Tetragonal Na2NiH4 from first principles

The starting structure is a calculated one, made by putting other elements into a structure from the Materials Project or the Crystallography Open Database and relaxing it with the learned potential PET-OMat.

Method
Structure relaxed by PBEsol in our DFT code. Also run on that structure: the hybrid HSE06 (VASP). Relaxed separately: the machine-learned potential PET-OMat-S and rMS-RPBEl (VASP).

Computing times, on virtual CPUs of a shared AMD EPYC server
Method | k-points | One run
PBEsol (our DFT code) | 10×10×10 | 20 s on 1 CPU
r2SCAN (GPAW) | 10×10×10 | not given
rMS-RPBEl (VASP) | 10×10×10 | not given
HSE06 (our DFT code) | 10×10×10 | 27 s on 6 CPUs
HSE06 (VASP) | 10×10×10 | not given
RPA@PBEsol (VASP) | n/a | not given
PET-OMat-S | n/a | 4.8 s on 1 CPU
PBEsol+DMFT (w2dynamics) | 14×14×14 | not given
One run is the wall time to compute the 7-atom cell from scratch, at fixed geometry with those k-points, plus any analysis of its bands, orbitals and charges, which differs between methods. HSE06 (VASP) takes its exact exchange from every second k-point along each axis. The RPA's time for a cell covers about twenty starts of its program, on the primitive cell and several k-meshes, which count as one run. DMFT's k-points and times are for primitive cells, which can have fewer atoms, and one run covers its bands and all the iterations of its loop.

The properties listed below are for a state with no moment on Ni. HSE06 tends to make a metal's bands too wide and its moments too large, so a GGA is often nearer to measurement. rMS-RPBEl is a regularised meta-GGA “made simple”, meant for molecules on metals. The density of states is a broadened average over interpolated bands, and can be 20% or more from the value at the Fermi level itself.

Structure
The crystal is tetragonal, I4/mmm (No. 139), with a = 3.435 Å, c = 11.411 Å. Its sites are H 4c (0, 1/2, 0), 4e (0, 0, 0.1399); Na 4e (0, 0, 0.3606); Ni 2a (0, 0, 0).

Properties
Formation energy (eV/atom): PBEsol gives −0.218, PET-OMat-S gives −0.195, rMS-RPBEl gives −0.096
Volume per atom (Å³): PBEsol gives 9.62, PET-OMat-S gives 9.76, rMS-RPBEl gives 10.19
Bulk modulus (GPa): PBEsol gives 39, PET-OMat-S gives 40
Density of states at E_F (states/eV per atom): PBEsol gives 0.14, rMS-RPBEl gives 0.14, HSE06 gives 0.07
Shear modulus (GPa): PBEsol gives 29, PET-OMat-S gives 29
Debye temperature from elasticity (K): PBEsol gives 509, PET-OMat-S gives 511
Highest phonon at Γ (cm⁻¹): PBEsol gives 1483, PET-OMat-S gives 1457

It has no band gap in PBEsol. It has none in HSE06 either. With 14×14×14 k-points in place of 10×10×10, PBEsol gives a shear modulus of 26 GPa and a Debye temperature from elasticity of 481 K. Local-orbital LDA in the program CP2K disagrees on the formation energy, giving −0.350 eV/atom. Dynamical mean-field theory (PBEsol+DMFT in w2dynamics; U = 8.5 eV and J = 0.93 eV on Ni d) describes the paramagnet at 600 K. Such results depend on U and J. The paramagnet is a Fermi liquid. It has a mass enhancement of 1.2 and no large unscreened d moment.

Stability
At 0 K, PBEsol finds no imaginary vibration at the zone centre. The RPA's numerical error is about 5 meV per atom in a crystal with a clear gap and 15 in one without (40 in a magnetic metal), or at times three times that, so it doesn't resolve smaller differences. Its formation energies count from magnetic elements whose own energies can be 0.1 to 0.2 eV per atom off. In RPA@PBEsol (VASP), at the PBEsol geometry and so with some strain energy, this crystal's formation energy from the elements is −0.135 eV/atom.